Relaxed structures: PbS

Hydrostatic pressure was applied to PbS. The atoms and the lattice relaxed at each pressure.

PbS (Fm-3m), relaxed in LDA (GPAW):
{"group": "Fm-3m", "cell": {"a": 5.835}, "sites": [["Pb", "4a", 0, 0, 0], ["S", "4b", 0, 0, 0.5]]}

PbS (Fm-3m), at 1 GPa, relaxed in PBEsol (Quantum ESPRESSO):
{"group": "Fm-3m", "cell": {"a": 5.867}, "sites": [["Pb", "4a", 0, 0, 0], ["S", "4b", 0, 0, 0.5]]}

PbS (Fm-3m), at 1 GPa, relaxed in LDA (GPAW):
{"group": "Fm-3m", "cell": {"a": 5.804}, "sites": [["Pb", "4a", 0, 0, 0], ["S", "4b", 0, 0, 0.5]]}

PbS (Fm-3m), at 1 GPa, relaxed in LAK (VASP):
{"group": "Fm-3m", "cell": {"a": 6.063}, "sites": [["Pb", "4a", 0, 0, 0], ["S", "4b", 0, 0, 0.5]]}

PbS (Fm-3m), at 2 GPa, relaxed in PBEsol (Quantum ESPRESSO):
{"group": "Fm-3m", "cell": {"a": 5.837}, "sites": [["Pb", "4a", 0, 0, 0], ["S", "4b", 0, 0, 0.5]]}

PbS (Fm-3m), at 2 GPa, relaxed in LDA (GPAW):
{"group": "Fm-3m", "cell": {"a": 5.776}, "sites": [["Pb", "4a", 0, 0, 0], ["S", "4b", 0, 0, 0.5]]}

PbS (Fm-3m), at 2 GPa, relaxed in LAK (VASP):
{"group": "Fm-3m", "cell": {"a": 6.029}, "sites": [["Pb", "4a", 0, 0, 0], ["S", "4b", 0, 0, 0.5]]}

PbS (Fm-3m), at 3 GPa, relaxed in PBEsol (Quantum ESPRESSO):
{"group": "Fm-3m", "cell": {"a": 5.807}, "sites": [["Pb", "4a", 0, 0, 0], ["S", "4b", 0, 0, 0.5]]}

PbS (Fm-3m), at 3 GPa, relaxed in LDA (GPAW):
{"group": "Fm-3m", "cell": {"a": 5.751}, "sites": [["Pb", "4a", 0, 0, 0], ["S", "4b", 0, 0, 0.5]]}

PbS (Fm-3m), at 3 GPa, relaxed in LAK (VASP):
{"group": "Fm-3m", "cell": {"a": 5.998}, "sites": [["Pb", "4a", 0, 0, 0], ["S", "4b", 0, 0, 0.5]]}

PbS (Fm-3m), at 4 GPa, relaxed in PBEsol (Quantum ESPRESSO):
{"group": "Fm-3m", "cell": {"a": 5.778}, "sites": [["Pb", "4a", 0, 0, 0], ["S", "4b", 0, 0, 0.5]]}

PbS (Fm-3m), at 4 GPa, relaxed in LDA (GPAW):
{"group": "Fm-3m", "cell": {"a": 5.727}, "sites": [["Pb", "4a", 0, 0, 0], ["S", "4b", 0, 0, 0.5]]}

PbS (Fm-3m), at 4 GPa, relaxed in LAK (VASP):
{"group": "Fm-3m", "cell": {"a": 5.969}, "sites": [["Pb", "4a", 0, 0, 0], ["S", "4b", 0, 0, 0.5]]}
